Relaxed structures: Pd5Ag4Zn

Films of Pd5Ag4Zn with (110) faces were cut to different thicknesses. Each has the bulk's composition, and bare surfaces. The in-plane lattice was held at the bulk's, and all atoms relaxed.

The (110) surface of Pd5Ag4Zn (P4/mmm), 4.0 Å film, relaxed in r2SCAN:
20
Lattice="18.8432 0 0 0 4.0711 0 0 0 15.0079" pbc="T T F"
Zn 9.422 0 6.296
Ag 1.988 0 6.492
Ag 5.953 0 6.477
Ag 12.89 0 6.477
Ag 16.855 0 6.492
Pd 0 2.036 6.59
Pd 3.979 2.036 6.589
Pd 7.941 2.036 6.562
Pd 10.902 2.036 6.562
Pd 14.864 2.036 6.589
Pd 0 0 8.418
Pd 3.979 0 8.419
Pd 7.941 0 8.446
Pd 10.902 0 8.446
Pd 14.864 0 8.419
Ag 1.988 2.036 8.516
Ag 5.953 2.036 8.531
Ag 12.89 2.036 8.531
Ag 16.855 2.036 8.516
Zn 9.422 2.036 8.711

The (110) surface of Pd5Ag4Zn (P4/mmm), 4.0 Å film, relaxed in PBEsol:
20
Lattice="18.8125 0 0 0 4.0159 0 0 0 15.0079" pbc="T T F"
Zn 9.406 0 6.287
Ag 1.981 0 6.496
Ag 5.939 0 6.488
Ag 12.873 0 6.488
Ag 16.832 0 6.496
Pd 0 2.008 6.609
Pd 3.964 2.008 6.609
Pd 7.916 2.008 6.576
Pd 10.897 2.008 6.576
Pd 14.849 2.008 6.609
Pd 0 0 8.399
Pd 3.964 0 8.399
Pd 7.916 0 8.432
Pd 10.897 0 8.432
Pd 14.849 0 8.399
Ag 1.981 2.008 8.512
Ag 5.939 2.008 8.52
Ag 12.873 2.008 8.52
Ag 16.832 2.008 8.512
Zn 9.406 2.008 8.721

The (110) surface of Pd5Ag4Zn (P4/mmm), 6.0 Å film, relaxed in r2SCAN:
30
Lattice="18.8432 0 0 0 4.0711 0 0 0 17.0159" pbc="T T F"
Ag 5.913 0 6.442
Zn 9.422 0 6.363
Ag 12.931 0 6.442
Ag 1.988 0 6.501
Ag 16.855 0 6.501
Pd 7.9 2.036 6.483
Pd 10.944 2.036 6.483
Pd 0 2.036 6.596
Pd 3.965 2.036 6.578
Pd 14.879 2.036 6.578
Pd 0 0 8.508
Pd 3.986 0 8.508
Pd 7.872 0 8.508
Pd 10.971 0 8.508
Pd 14.857 0 8.508
Ag 1.989 2.036 8.508
Ag 5.928 2.036 8.508
Zn 9.422 2.036 8.508
Ag 12.915 2.036 8.508
Ag 16.854 2.036 8.508
Pd 0 2.036 10.42
Pd 3.965 2.036 10.438
Pd 14.879 2.036 10.438
Ag 1.988 0 10.515
Ag 16.855 0 10.515
Pd 7.9 2.036 10.533
Pd 10.944 2.036 10.533
Ag 5.913 0 10.574
Ag 12.931 0 10.574
Zn 9.422 0 10.653

The (110) surface of Pd5Ag4Zn (P4/mmm), 6.0 Å film, relaxed in PBEsol:
30
Lattice="18.8125 0 0 0 4.0159 0 0 0 17.0159" pbc="T T F"
Zn 9.406 0 6.366
Ag 1.984 0 6.527
Ag 5.903 0 6.473
Ag 12.91 0 6.473
Ag 16.828 0 6.527
Pd 7.872 2.008 6.503
Pd 10.941 2.008 6.503
Pd 0 2.008 6.628
Pd 3.956 2.008 6.618
Pd 14.856 2.008 6.618
Pd 0 0 8.508
Pd 3.977 0 8.508
Pd 7.853 0 8.508
Pd 10.96 0 8.508
Pd 14.835 0 8.508
Ag 1.981 2.008 8.508
Ag 5.926 2.008 8.508
Zn 9.406 2.008 8.508
Ag 12.887 2.008 8.508
Ag 16.831 2.008 8.508
Pd 0 2.008 10.388
Pd 3.956 2.008 10.398
Pd 14.856 2.008 10.398
Ag 1.984 0 10.488
Ag 5.903 0 10.543
Ag 12.91 0 10.543
Ag 16.828 0 10.488
Pd 7.872 2.008 10.513
Pd 10.941 2.008 10.513
Zn 9.406 0 10.65

The (110) surface of Pd5Ag4Zn (P4/mmm), 8.0 Å film, relaxed in r2SCAN:
40
Lattice="18.8432 0 0 0 4.0711 0 0 0 19.0238" pbc="T T F"
Zn 9.422 0 6.339
Ag 5.884 0 6.426
Ag 12.959 0 6.426
Ag 1.973 0 6.496
Ag 16.871 0 6.496
Pd 7.892 2.036 6.474
Pd 10.952 2.036 6.474
Pd 0 2.036 6.619
Pd 3.934 2.036 6.569
Pd 14.91 2.036 6.569
Pd 0 0 8.523
Pd 3.968 0 8.499
Pd 7.858 0 8.454
Pd 10.985 0 8.454
Pd 14.875 0 8.499
Ag 1.991 2.036 8.521
Ag 5.902 2.036 8.481
Zn 9.422 2.036 8.507
Ag 12.941 2.036 8.481
Ag 16.853 2.036 8.521
Ag 1.991 0 10.503
Ag 5.902 0 10.543
Zn 9.422 0 10.517
Ag 12.941 0 10.543
Ag 16.853 0 10.503
Pd 0 2.036 10.501
Pd 3.968 2.036 10.524
Pd 14.875 2.036 10.524
Pd 7.858 2.036 10.569
Pd 10.985 2.036 10.569
Pd 0 0 12.405
Pd 3.934 0 12.455
Pd 7.892 0 12.55
Pd 10.952 0 12.55
Pd 14.91 0 12.455
Ag 1.973 2.036 12.527
Ag 16.871 2.036 12.527
Ag 5.884 2.036 12.598
Ag 12.959 2.036 12.598
Zn 9.422 2.036 12.685

The (110) surface of Pd5Ag4Zn (P4/mmm), 8.0 Å film, relaxed in PBEsol:
40
Lattice="18.8125 0 0 0 4.0159 0 0 0 19.0238" pbc="T T F"
Zn 9.406 0 6.352
Ag 1.968 0 6.538
Ag 5.87 0 6.467
Ag 12.943 0 6.467
Ag 16.845 0 6.538
Pd 7.86 2.008 6.504
Pd 10.953 2.008 6.504
Pd 3.925 2.008 6.624
Pd 14.888 2.008 6.624
Pd 0 2.008 6.664
Pd 0 0 8.536
Pd 3.959 0 8.518
Pd 7.835 0 8.46
Pd 10.978 0 8.46
Pd 14.853 0 8.518
Ag 1.984 2.008 8.535
Ag 5.898 2.008 8.497
Zn 9.406 2.008 8.517
Ag 12.915 2.008 8.497
Ag 16.829 2.008 8.535
Ag 1.984 0 10.488
Ag 5.898 0 10.526
Zn 9.406 0 10.507
Ag 12.915 0 10.526
Ag 16.829 0 10.488
Pd 0 2.008 10.487
Pd 3.959 2.008 10.506
Pd 14.853 2.008 10.506
Pd 7.835 2.008 10.563
Pd 10.978 2.008 10.563
Pd 0 0 12.36
Pd 3.925 0 12.4
Pd 14.888 0 12.4
Pd 7.86 0 12.52
Pd 10.953 0 12.52
Ag 1.968 2.008 12.486
Ag 16.845 2.008 12.486
Ag 5.87 2.008 12.557
Ag 12.943 2.008 12.557
Zn 9.406 2.008 12.671
